Relaxed structures: ScTi15Ni8

A second Sc atom was put on Ti sites at different distances from the first, in Sc-doped Ti2Ni. All runs used one cell of 24 atoms, in which the atoms and the lattice relaxed.

ScTi15Ni8 (R-3m), relaxed in r2SCAN:
{"group": "R-3m", "cell": {"a": 8.068, "c": 19.217}, "sites": [["Ni", "6c", 0, 0, 0.2886], ["Ni", "18h", 0.0715, 0.5358, 0.2634], ["Sc", "3b", 0, 0, 0.5], ["Ti", "9e", 0, 0.5, 0], ["Ti", "18h", 0.0843, 0.5421, 0.6031], ["Ti", "18h", 0.0894, 0.5447, 0.8544]]}

ScTi15Ni8 (R-3m), relaxed in PBEsol:
{"group": "R-3m", "cell": {"a": 8.018, "c": 18.967}, "sites": [["Ni", "6c", 0, 0, 0.2929], ["Ni", "18h", 0.075, 0.5375, 0.2641], ["Sc", "3b", 0, 0, 0.5], ["Ti", "9e", 0, 0.5, 0], ["Ti", "18h", 0.0831, 0.5416, 0.6029], ["Ti", "18h", 0.0898, 0.5449, 0.855]]}

ScTi15Ni8 (R-3m), relaxed in r2SCAN+rVV10:
{"group": "R-3m", "cell": {"a": 8.046, "c": 19.154}, "sites": [["Ni", "6c", 0, 0, 0.289], ["Ni", "18h", 0.0724, 0.5362, 0.2635], ["Sc", "3b", 0, 0, 0.5], ["Ti", "9e", 0, 0.5, 0], ["Ti", "18h", 0.0843, 0.5422, 0.603], ["Ti", "18h", 0.0893, 0.5447, 0.8545]]}

ScTi7Ni4 (Cm), close pair, relaxed in r2SCAN:
{"group": "Cm", "cell": {"a": 13.67, "b": 8.108, "c": 7.978, "beta": 124.18}, "sites": [["Ni", "2a", 0.3368, 0.5, 0.1715], ["Ni", "2a", 0.3568, 0.5, 0.5333], ["Ni", "2a", 0.3989, 0, 0.2104], ["Ni", "2a", 0.4137, 0, 0.5897], ["Ni", "4b", 0.0939, 0.3051, 0.6022], ["Ni", "4b", 0.1562, 0.3015, 0.1467], ["Sc", "2a", 0.1278, 0.5, 0.3719], ["Sc", "2a", 0.3148, 0.5, 0.8181], ["Ti", "2a", 0.0635, 0, 0.5613], ["Ti", "2a", 0.1242, 0.5, 0.8785], ["Ti", "2a", 0.1829, 0, 0.1852], ["Ti", "2a", 0.4336, 0, 0.9324], ["Ti", "4b", 0.0001, 0.1887, 0.8115], ["Ti", "4b", 0.2491, 0.1835, 0.9367], ["Ti", "4b", 0.2505, 0.1795, 0.5637], ["Ti", "4b", 0.3745, 0.2465, 0.3741], ["Ti", "4b", 0.4994, 0.3145, 0.1888]]}

ScTi7Ni4 (Cm), close pair, relaxed in PBEsol:
{"group": "Cm", "cell": {"a": 13.538, "b": 8.047, "c": 7.915, "beta": 124.25}, "sites": [["Ni", "2a", 0.3346, 0.5, 0.1722], ["Ni", "2a", 0.3548, 0.5, 0.5299], ["Ni", "2a", 0.4003, 0, 0.2172], ["Ni", "2a", 0.418, 0, 0.5845], ["Ni", "4b", 0.0918, 0.3109, 0.6007], ["Ni", "4b", 0.1573, 0.3049, 0.149], ["Sc", "2a", 0.1269, 0.5, 0.3715], ["Sc", "2a", 0.3148, 0.5, 0.8183], ["Ti", "2a", 0.0643, 0, 0.5612], ["Ti", "2a", 0.1243, 0.5, 0.8801], ["Ti", "2a", 0.1835, 0, 0.1868], ["Ti", "2a", 0.4329, 0, 0.9305], ["Ti", "4b", 0.0001, 0.1901, 0.8111], ["Ti", "4b", 0.2489, 0.1837, 0.9368], ["Ti", "4b", 0.2514, 0.1789, 0.5624], ["Ti", "4b", 0.3742, 0.2476, 0.3735], ["Ti", "4b", 0.4992, 0.314, 0.1905]]}

ScTi7Ni4 (Cm), close pair, relaxed in r2SCAN+rVV10:
{"group": "Cm", "cell": {"a": 13.636, "b": 8.081, "c": 7.957, "beta": 124.21}, "sites": [["Ni", "2a", 0.3364, 0.5, 0.1715], ["Ni", "2a", 0.3564, 0.5, 0.5326], ["Ni", "2a", 0.3996, 0, 0.212], ["Ni", "2a", 0.4138, 0, 0.5894], ["Ni", "4b", 0.0935, 0.3062, 0.6015], ["Ni", "4b", 0.1565, 0.3022, 0.1471], ["Sc", "2a", 0.128, 0.5, 0.3717], ["Sc", "2a", 0.3147, 0.5, 0.8182], ["Ti", "2a", 0.0636, 0, 0.5614], ["Ti", "2a", 0.1241, 0.5, 0.8782], ["Ti", "2a", 0.1829, 0, 0.1853], ["Ti", "2a", 0.4335, 0, 0.9324], ["Ti", "4b", 0, 0.1886, 0.8116], ["Ti", "4b", 0.2491, 0.1834, 0.9367], ["Ti", "4b", 0.2505, 0.1795, 0.5637], ["Ti", "4b", 0.3745, 0.2465, 0.3742], ["Ti", "4b", 0.4993, 0.3144, 0.1889]]}

ScTi7Ni4 (Imma), middle pair, relaxed in r2SCAN:
{"group": "Imma", "cell": {"a": 7.911, "b": 8.172, "c": 11.367}, "sites": [["Ni", "8h", 0, 0.0448, 0.7192], ["Ni", "8i", 0.1814, 0.25, 0.5255], ["Sc", "4d", 0.25, 0.25, 0.75], ["Ti", "4b", 0, 0, 0.5], ["Ti", "4e", 0, 0.25, 0.3114], ["Ti", "4e", 0, 0.25, 0.9429], ["Ti", "16j", 0.1853, 0.066, 0.1233]]}

ScTi7Ni4 (Imma), middle pair, relaxed in PBEsol:
{"group": "Imma", "cell": {"a": 7.823, "b": 8.139, "c": 11.247}, "sites": [["Ni", "8h", 0, 0.0466, 0.2819], ["Ni", "8i", 0.1765, 0.25, 0.4721], ["Sc", "4c", 0.25, 0.25, 0.25], ["Ti", "4b", 0, 0, 0.5], ["Ti", "4e", 0, 0.25, 0.0568], ["Ti", "4e", 0, 0.25, 0.6886], ["Ti", "16j", 0.1856, 0.0658, 0.8774]]}

ScTi7Ni4 (Imma), middle pair, relaxed in r2SCAN+rVV10:
{"group": "Imma", "cell": {"a": 7.889, "b": 8.149, "c": 11.327}, "sites": [["Ni", "8h", 0, 0.0455, 0.7191], ["Ni", "8i", 0.1806, 0.25, 0.5259], ["Sc", "4d", 0.25, 0.25, 0.75], ["Ti", "4b", 0, 0, 0.5], ["Ti", "4e", 0, 0.25, 0.3112], ["Ti", "4e", 0, 0.25, 0.9428], ["Ti", "16j", 0.1854, 0.066, 0.1233]]}

ScTi7Ni4 (Cm), far pair, relaxed in r2SCAN:
{"group": "Cm", "cell": {"a": 13.628, "b": 8.138, "c": 7.959, "beta": 124.16}, "sites": [["Ni", "2a", 0.0881, 0.5, 0.4223], ["Ni", "2a", 0.1006, 0.5, 0.7817], ["Ni", "2a", 0.1462, 0, 0.4545], ["Ni", "2a", 0.1653, 0, 0.841], ["Ni", "4b", 0.3471, 0.1837, 0.8584], ["Ni", "4b", 0.4083, 0.1997, 0.4006], ["Sc", "2a", 0.314, 0.5, 0.8127], ["Sc", "2a", 0.3734, 0, 0.6183], ["Ti", "2a", 0.0644, 0.5, 0.0671], ["Ti", "2a", 0.1806, 0, 0.1756], ["Ti", "2a", 0.3772, 0, 0.1356], ["Ti", "2a", 0.4342, 0.5, 0.4345], ["Ti", "4b", 0.0012, 0.1905, 0.1876], ["Ti", "4b", 0.0014, 0.1867, 0.8125], ["Ti", "4b", 0.1268, 0.2424, 0.6261], ["Ti", "4b", 0.2462, 0.3155, 0.429], ["Ti", "4b", 0.247, 0.3112, 0.0642]]}

ScTi7Ni4 (Cm), far pair, relaxed in PBEsol:
{"group": "Cm", "cell": {"a": 13.479, "b": 8.084, "c": 7.893, "beta": 124.12}, "sites": [["Ni", "2a", 0.0855, 0.5, 0.4245], ["Ni", "2a", 0.099, 0.5, 0.7778], ["Ni", "2a", 0.1469, 0, 0.4596], ["Ni", "2a", 0.1678, 0, 0.8355], ["Ni", "4b", 0.3453, 0.1813, 0.8564], ["Ni", "4b", 0.4094, 0.1953, 0.4018], ["Sc", "2a", 0.3154, 0.5, 0.8147], ["Sc", "2a", 0.3731, 0, 0.6187], ["Ti", "2a", 0.0647, 0.5, 0.0687], ["Ti", "2a", 0.181, 0, 0.1753], ["Ti", "2a", 0.3765, 0, 0.1343], ["Ti", "2a", 0.4341, 0.5, 0.4345], ["Ti", "4b", 0.0023, 0.192, 0.1893], ["Ti", "4b", 0.0027, 0.1867, 0.8122], ["Ti", "4b", 0.1262, 0.2442, 0.6255], ["Ti", "4b", 0.2458, 0.3153, 0.4294], ["Ti", "4b", 0.2463, 0.3099, 0.0635]]}

ScTi7Ni4 (Cm), far pair, relaxed in r2SCAN+rVV10:
{"group": "Cm", "cell": {"a": 13.592, "b": 8.112, "c": 7.938, "beta": 124.2}, "sites": [["Ni", "2a", 0.0877, 0.5, 0.4226], ["Ni", "2a", 0.1002, 0.5, 0.7805], ["Ni", "2a", 0.1467, 0, 0.4557], ["Ni", "2a", 0.1654, 0, 0.8409], ["Ni", "4b", 0.3467, 0.183, 0.8578], ["Ni", "4b", 0.4086, 0.1989, 0.401], ["Sc", "2a", 0.314, 0.5, 0.8128], ["Sc", "2a", 0.3735, 0, 0.6183], ["Ti", "2a", 0.0644, 0.5, 0.0672], ["Ti", "2a", 0.1807, 0, 0.1758], ["Ti", "2a", 0.3771, 0, 0.1355], ["Ti", "2a", 0.4341, 0.5, 0.4343], ["Ti", "4b", 0.0013, 0.1905, 0.1875], ["Ti", "4b", 0.0014, 0.1866, 0.8124], ["Ti", "4b", 0.1268, 0.2422, 0.6261], ["Ti", "4b", 0.2463, 0.3154, 0.4292], ["Ti", "4b", 0.247, 0.3112, 0.0641]]}
